Relaxed structures: SnGeSeTe

Sheets with different numbers of (001) layers were taken from layered SnGeSeTe, stacked as in the bulk. Indices refer to the conventional cell of the ordered crystal (P21/m). Each sheet stands free in vacuum, and its atoms and in-plane lattice relaxed.

A sheet of SnGeSeTe (P21/m), 1 layer, relaxed in rev-vdW-DF2 (VASP):
4
Lattice="4.202 0 0 0 4.6601 0 0 0 16.1328" pbc="T T F"
Se 3.151 2.37 6.686
Ge 1.05 4.061 6.737
Sn 3.151 2.038 9.378
Te 1.05 4.558 9.464

A sheet of SnGeSeTe (P21/m), 2 layers, relaxed in rev-vdW-DF2 (VASP):
8
Lattice="4.1722 0 0 0 4.7076 0 0 0 22.1546" pbc="T T F"
Ge 1.043 4.167 6.662
Se 3.129 2.49 6.81
Te 1.043 0.014 9.362
Sn 3.129 2.132 9.535
Sn 1.043 2.683 12.62
Te 3.129 0.094 12.792
Se 1.043 2.326 15.345
Ge 3.129 0.649 15.492

A sheet of SnGeSeTe (P21/m), 4 layers, relaxed in rev-vdW-DF2 (VASP):
16
Lattice="4.1559 0 0 0 4.7267 0 0 0 33.5845" pbc="T T F"
Ge 1.039 4.158 6.66
Se 3.117 2.481 6.818
Te 1.039 4.723 9.363
Sn 3.117 2.114 9.549
Sn 1.039 2.782 12.524
Te 3.117 0.134 12.899
Se 1.039 2.398 15.277
Ge 3.117 0.777 15.65
Ge 1.039 4.167 17.934
Se 3.117 2.547 18.307
Te 1.039 0.084 20.686
Sn 3.117 2.162 21.061
Sn 1.039 2.83 24.036
Te 3.117 0.221 24.222
Se 1.039 2.463 26.767
Ge 3.117 0.786 26.925
